Relaxed structures: SnSiS2Se2

Biaxial strain was applied to a sheet of SnSiS2Se2 in its plane. Positive strain is tensile. Only the atoms relaxed in the strained cells.

A sheet of SnSiS2Se2, -1.2% biaxial strain in its plane, relaxed in PBEsol (GPAW):
6
Lattice="6.1079 0 0 0 3.4987 0 0 0 15.9551" pbc="T T F"
S 4.898 1.749 6.486
S 2.185 0 6.565
Sn 6.103 0 7.891
Si 3.064 1.749 7.922
Se 3.963 0 9.43
Se 1.165 1.749 9.466

A sheet of SnSiS2Se2, +1.2% biaxial strain in its plane, relaxed in PBEsol (GPAW):
6
Lattice="6.2562 0 0 0 3.5836 0 0 0 15.9551" pbc="T T F"
S 5.017 1.792 6.517
S 2.24 0 6.582
Sn 6.249 0 7.897
Si 3.139 1.792 7.918
Se 4.052 0 9.411
Se 1.199 1.792 9.434

A sheet of SnSiS2Se2, +2.4% biaxial strain in its plane, relaxed in PBEsol (GPAW):
6
Lattice="6.3304 0 0 0 3.6261 0 0 0 15.9551" pbc="T T F"
S 5.077 1.813 6.533
S 2.267 0 6.591
Sn 6.322 0 7.9
Si 3.177 1.813 7.916
Se 4.097 0 9.401
Se 1.215 1.813 9.418
